Relaxed structures: HfSe2

Biaxial strain was applied to HfSe2 in the (0001) plane. Positive strain is tensile. The atoms and the rest of the lattice relaxed, so that the only stress is the imposed one.

HfSe2 (P-3m1), -3% biaxial strain in the (0001) plane, relaxed in PBE+D3(BJ) (GPAW):
{"group": "P-3m1", "cell": {"a": 3.604, "c": 6.135}, "sites": [["Hf", "1a", 0, 0, 0], ["Se", "2d", "1/3", "2/3", 0.267]]}

HfSe2 (P-3m1), -1.5% biaxial strain in the (0001) plane, relaxed in PBE+D3(BJ) (GPAW):
{"group": "P-3m1", "cell": {"a": 3.66, "c": 6.1}, "sites": [["Hf", "1a", 0, 0, 0], ["Se", "2d", "1/3", "2/3", 0.2642]]}

HfSe2 (P-3m1), +1.5% biaxial strain in the (0001) plane, relaxed in PBE+D3(BJ) (GPAW):
{"group": "P-3m1", "cell": {"a": 3.771, "c": 6.03}, "sites": [["Hf", "1a", 0, 0, 0], ["Se", "2d", "1/3", "2/3", 0.2593]]}

HfSe2 (P-3m1), +3% biaxial strain in the (0001) plane, relaxed in PBE+D3(BJ) (GPAW):
{"group": "P-3m1", "cell": {"a": 3.827, "c": 5.989}, "sites": [["Hf", "1a", 0, 0, 0], ["Se", "2d", "1/3", "2/3", 0.2568]]}

HfSe2 (P-3m1), +3% biaxial strain in the (0001) plane, other dimensions held, relaxed in PBE+D3(BJ) (GPAW):
{"group": "P-3m1", "cell": {"a": 3.827, "c": 6.066}, "sites": [["Hf", "1a", 0, 0, 0], ["Se", "2d", "1/3", "2/3", 0.2541]]}
